Crystal record: Si6CSn2Ge3 (C2)

This crystal was derived from Si6CGe5 (C2; itself made from SiGe by substitution) by replacing 40% of the Ge by Sn in an ordered pattern.

How was it computed?
We optimised the atoms and lattice with plane-wave r2SCAN in our DFT code, keeping the symmetry. We then ran the hybrid HISS (our DFT code) on the result. For comparison we relaxed it with the machine-learned potential SevenNet-0.

Computing times, on virtual CPUs of a shared Intel Xeon server
Method | k-points | One run
r2SCAN (our DFT code) | 6×6×4 | 2.4 min on 4 CPUs
r2SCAN (VASP) | 6×6×4 | not given
HISS (our DFT code) | 4×4×3 | 4.9 min on 6 CPUs
SevenNet-0 | n/a | under 1 s on 1 CPU
One run is the wall time to compute the 12-atom cell from scratch, at fixed geometry with those k-points, plus any analysis of its bands, orbitals and charges, which differs between methods.

The formation energy's elemental references include diamond-cubic C. HISS is a doubly range-separated hybrid on PBE, with exact exchange only at middle range.

Where are the atoms?
Monoclinic, C2 (No. 5), with a = 12.145 Å, b = 5.497 Å, c = 7.793 Å, β = 107.7°
C 2b (0, 0.420, 1/2)
Si 4c (0.1569, 0.146, 0.093), 4c (0.0092, 0.624, 0.293), 4c (0.1427, 0.227, 0.562)
Ge 2a (0, 0.416, 0), 4c (0.3337, 0.419, 0.645)
Sn 4c (0.3375, 0.415, 0.185)

What does the calculation predict?
Property | r2SCAN | HISS | SevenNet-0
Band gap (eV) | 0.08 | 0.70 | n/a
Formation energy (eV/atom) | 0.188 | n/a | 0.181
Volume per atom (Å³) | 20.66 | n/a | 20.89
Bulk modulus (GPa) | n/a | n/a | 74

The r2SCAN gap is so narrow that the bands may be crossed or inverted.

What is known of its stability?
At 0 K, SevenNet-0 finds no imaginary vibration in a supercell of 48 atoms. In r2SCAN it is unstable against its elements.